Relaxed structures: Co4GeSi3

In Co4GeSi3, one Co atom in 16 (next to 6 Co, 1 Ge and 6 Si) was replaced by Al or Cu. All runs used one cell of 32 atoms, in which the atoms and the lattice relaxed.

Al substituting for Co (next to 6 Co, 1 Ge and 6 Si) in Co4GeSi3 (R3), 1 in 16, relaxed in PBE (GPAW):
{"group": "R3", "cell": {"a": 12.737, "c": 7.905}, "sites": [["Al", "3a", 0, 0, 0.8449], ["Co", "9b", 0.0016, 0.497, 0.8539], ["Co", "9b", 0.0124, 0.1343, 0.3826], ["Co", "9b", 0.0131, 0.6328, 0.3861], ["Co", "9b", 0.0387, 0.2032, 0.7218], ["Co", "9b", 0.1816, 0.4668, 0.7133], ["Ge", "3a", 0, 0, 0.1654], ["Ge", "9b", 0.1671, 0.3358, 0.4917], ["Si", "9b", 0.054, 0.3534, 0.9463], ["Si", "9b", 0.0581, 0.8483, 0.9574], ["Si", "9b", 0.1434, 0.12, 0.597], ["Si", "9b", 0.1449, 0.6978, 0.9464]]}

Cu substituting for Co (next to 6 Co, 1 Ge and 6 Si) in Co4GeSi3 (R3), 1 in 16, relaxed in PBE (GPAW):
{"group": "R3", "cell": {"a": 12.695, "c": 7.862}, "sites": [["Co", "9b", 0.0004, 0.4985, 0.853], ["Co", "9b", 0.0115, 0.6311, 0.3854], ["Co", "9b", 0.0118, 0.1325, 0.3827], ["Co", "9b", 0.0376, 0.2094, 0.7179], ["Co", "9b", 0.179, 0.4652, 0.7165], ["Cu", "3a", 0, 0, 0.8469], ["Ge", "3a", 0, 0, 0.1591], ["Ge", "9b", 0.1673, 0.3355, 0.4909], ["Si", "9b", 0.0537, 0.3544, 0.947], ["Si", "9b", 0.0569, 0.8522, 0.9528], ["Si", "9b", 0.1391, 0.1165, 0.6044], ["Si", "9b", 0.1448, 0.6981, 0.9473]]}
